Relaxed structures: Cu3PS4

Biaxial strain was applied to Cu3PS4 in the (001) plane. Positive strain is tensile. The atoms and the rest of the lattice relaxed, so that the only stress is the imposed one.

Cu3PS4 (Pmn21), -1.6% biaxial strain in the (001) plane, relaxed in r2SCAN:
{"group": "Pmn2_1", "cell": {"a": 7.106, "b": 6.19, "c": 6.097}, "sites": [["Cu", "2a", 0, 0.8494, 0.0061], ["Cu", "4b", 0.2481, 0.6756, 0.5142], ["P", "2a", 0, 0.174, 0.4998], ["S", "2a", 0, 0.1788, 0.8399], ["S", "2a", 0, 0.862, 0.3777], ["S", "4b", 0.2389, 0.3325, 0.3826]]}

Cu3PS4 (Pmn21), -1.6% biaxial strain in the (001) plane, relaxed in PBEsol:
{"group": "Pmn2_1", "cell": {"a": 7.046, "b": 6.139, "c": 6.053}, "sites": [["Cu", "2a", 0, 0.8493, 0.0057], ["Cu", "4b", 0.2479, 0.6758, 0.5144], ["P", "2a", 0, 0.1737, 0.4998], ["S", "2a", 0, 0.1786, 0.8436], ["S", "2a", 0, 0.8585, 0.3758], ["S", "4b", 0.2416, 0.3342, 0.3817]]}

Cu3PS4 (Pmn21), -0.8% biaxial strain in the (001) plane, relaxed in r2SCAN:
{"group": "Pmn2_1", "cell": {"a": 7.164, "b": 6.24, "c": 6.066}, "sites": [["Cu", "2a", 0, 0.8488, 0.0043], ["Cu", "4b", 0.2475, 0.6754, 0.5122], ["P", "2a", 0, 0.1742, 0.5], ["S", "2a", 0, 0.1788, 0.8425], ["S", "2a", 0, 0.8633, 0.3787], ["S", "4b", 0.238, 0.3322, 0.3836]]}

Cu3PS4 (Pmn21), -0.8% biaxial strain in the (001) plane, relaxed in PBEsol:
{"group": "Pmn2_1", "cell": {"a": 7.103, "b": 6.189, "c": 6.021}, "sites": [["Cu", "2a", 0, 0.8485, 0.0038], ["Cu", "4b", 0.2473, 0.6755, 0.5123], ["P", "2a", 0, 0.1738, 0.5], ["S", "2a", 0, 0.1784, 0.8464], ["S", "2a", 0, 0.8596, 0.3769], ["S", "4b", 0.2409, 0.3339, 0.3827]]}

Cu3PS4 (Pmn21), +0.8% biaxial strain in the (001) plane, relaxed in r2SCAN:
{"group": "Pmn2_1", "cell": {"a": 7.279, "b": 6.341, "c": 6.011}, "sites": [["Cu", "2a", 0, 0.8486, 0.0012], ["Cu", "4b", 0.2466, 0.6751, 0.5087], ["P", "2a", 0, 0.1746, 0.5], ["S", "2a", 0, 0.179, 0.8468], ["S", "2a", 0, 0.8656, 0.3807], ["S", "4b", 0.2364, 0.3317, 0.3855]]}

Cu3PS4 (Pmn21), +0.8% biaxial strain in the (001) plane, relaxed in PBEsol:
{"group": "Pmn2_1", "cell": {"a": 7.218, "b": 6.289, "c": 5.962}, "sites": [["Cu", "2a", 0, 0.8478, 0.0006], ["Cu", "4b", 0.2465, 0.6751, 0.5087], ["P", "2a", 0, 0.1741, 0.5], ["S", "2a", 0, 0.1783, 0.851], ["S", "2a", 0, 0.8616, 0.379], ["S", "4b", 0.2394, 0.3334, 0.3846]]}

Cu3PS4 (Pmn21), +1.6% biaxial strain in the (001) plane, relaxed in r2SCAN:
{"group": "Pmn2_1", "cell": {"a": 7.337, "b": 6.391, "c": 5.986}, "sites": [["Cu", "2a", 0, 0.8489, 0.0001], ["Cu", "4b", 0.2463, 0.6751, 0.5072], ["P", "2a", 0, 0.1748, 0.4999], ["S", "2a", 0, 0.1791, 0.8486], ["S", "2a", 0, 0.8667, 0.3817], ["S", "4b", 0.2355, 0.3314, 0.3863]]}

Cu3PS4 (Pmn21), +1.6% biaxial strain in the (001) plane, relaxed in PBEsol:
{"group": "Pmn2_1", "cell": {"a": 7.275, "b": 6.339, "c": 5.935}, "sites": [["Cu", "2a", 0, 0.8478, 0.9993], ["Cu", "4b", 0.2463, 0.6751, 0.507], ["P", "2a", 0, 0.1742, 0.4998], ["S", "2a", 0, 0.1783, 0.8529], ["S", "2a", 0, 0.8624, 0.3801], ["S", "4b", 0.2387, 0.3332, 0.3855]]}

Cu3PS4 (Pmn21), +1.6% biaxial strain in the (001) plane, other dimensions held, relaxed in r2SCAN:
{"group": "Pmn2_1", "cell": {"a": 7.337, "b": 6.391, "c": 6.038}, "sites": [["Cu", "2a", 0, 0.8493, 0.0013], ["Cu", "4b", 0.2468, 0.6752, 0.5082], ["P", "2a", 0, 0.1746, 0.5], ["S", "2a", 0, 0.1789, 0.8466], ["S", "2a", 0, 0.8666, 0.3814], ["S", "4b", 0.2354, 0.3312, 0.3858]]}

Cu3PS4 (Pmn21), +1.6% biaxial strain in the (001) plane, other dimensions held, relaxed in PBEsol:
{"group": "Pmn2_1", "cell": {"a": 7.275, "b": 6.339, "c": 5.99}, "sites": [["Cu", "2a", 0, 0.8482, 0.0007], ["Cu", "4b", 0.2468, 0.675, 0.508], ["P", "2a", 0, 0.174, 0.5], ["S", "2a", 0, 0.1782, 0.851], ["S", "2a", 0, 0.8622, 0.3798], ["S", "4b", 0.2387, 0.3329, 0.3848]]}
